Tetragonal Cd5Se4Te from first principles

This crystal was derived from Zn5Se4Te (I-4m2) by replacing Zn by Cd.

How was it computed?
The geometry is from PBEsol (VASP, 450 eV cutoff) under symmetry constraints. Single-point runs followed with the hybrid PBE0 (our DFT code). Values from the machine-learned potential PET-OMat-S+D3(BJ) and PBE (our DFT code) follow a separate relaxation.

Computing times, on virtual CPUs of a shared Intel Xeon (Granite Rapids) server
Method | k-points | One run
PBEsol (VASP) | 5×5×5 | not given
PBE (our DFT code) | 5×5×5 | 39 s on 1 CPU
PBE0 (our DFT code) | 3×3×3 | 2 min on 4 CPUs
PET-OMat-S+D3(BJ) | n/a | under 1 s on 1 CPU
One run is the wall time to compute the 10-atom cell from scratch, at fixed geometry with those k-points, plus any analysis of its bands, orbitals and charges, which differs between methods.

Spin-orbit coupling is left out of the properties listed below, though the crystal holds Te.

What does the calculation predict?
Property | PBEsol | PBE0 | PET-OMat-S+D3(BJ) | PBE
Band gap (eV) | 0.37 | 2.01 | n/a | 0.37
Formation energy (eV/atom) | −0.514 | n/a | −0.505 | −0.587
Volume per atom (Å³) | 29.38 | n/a | 29.84 | 30.98
Bulk modulus (GPa) | n/a | n/a | 48 | n/a
Harmonic-mean electron mass (m_e) | 0.043 | n/a | n/a | 0.046
Harmonic-mean hole mass (m_e) | 0.12 | n/a | n/a | 0.13

In PBEsol the gap is direct; the valence edge is mainly Se p and Te p; the conduction edge is mainly Cd s and Se s.

What is known of its stability?
At 0 K, PET-OMat-S+D3(BJ) finds no imaginary vibration in a supercell of 40 atoms.

Where are the atoms?
The crystal is tetragonal (I-4m2). Its primitive cell in extended XYZ format, in Å:
10
Lattice="0 -4.3786 0 -4.3786 0 0 2.1893 -2.1893 -15.324" pbc="T T T"
Cd 0 -4.379 -5.949
Cd -2.189 -2.189 -9.375
Cd 0 -4.379 -12.356
Cd 0 0 0
Cd -2.189 -2.189 -2.968
Se 0 -2.189 -10.868
Se -2.189 -4.379 -13.84
Se -2.189 -4.379 -1.484
Se 0 -2.189 -4.456
Te -2.189 -4.379 -7.662